Relaxed structures: Sr3Ti2O7

In Sr3Ti2O7, one Ti atom in 4 was replaced by Hf or Ta. All runs used one cell of 24 atoms, in which the atoms and the lattice relaxed.

Hf substituting for Ti in Sr3Ti2O7 (I4/mmm), 1 in 4, relaxed in PBEsol (VASP):
24
Lattice="-3.9192 3.9208 -0.0022 -3.9198 -3.9214 -0.0002 1.9631 1.9581 10.2729" pbc="T T T"
O -2.015 0.31 1.947
O -4.234 1.905 1.94
O -3.609 -1.91 1.979
O -5.828 -0.314 1.981
Ti -3.92 -0.003 2.019
Hf -0.001 -0.002 1.992
Sr -1.961 1.949 3.868
Sr -5.87 1.956 3.852
O -3.908 0.018 3.981
O -0.022 -0.019 4.065
O -5.89 1.936 6.296
O -1.938 1.971 6.317
Sr -3.929 -0.006 6.498
Sr 0 0.003 6.518
Ti -1.969 -1.958 8.233
O -1.988 -0.009 8.26
O 0.005 1.928 8.294
O -3.919 1.982 8.261
Ti -1.969 1.963 8.28
O -1.927 3.917 8.293
Sr -3.923 0.002 10.201
Sr -0.008 0 10.202
O -1.973 1.933 10.239
O -5.856 1.974 10.204
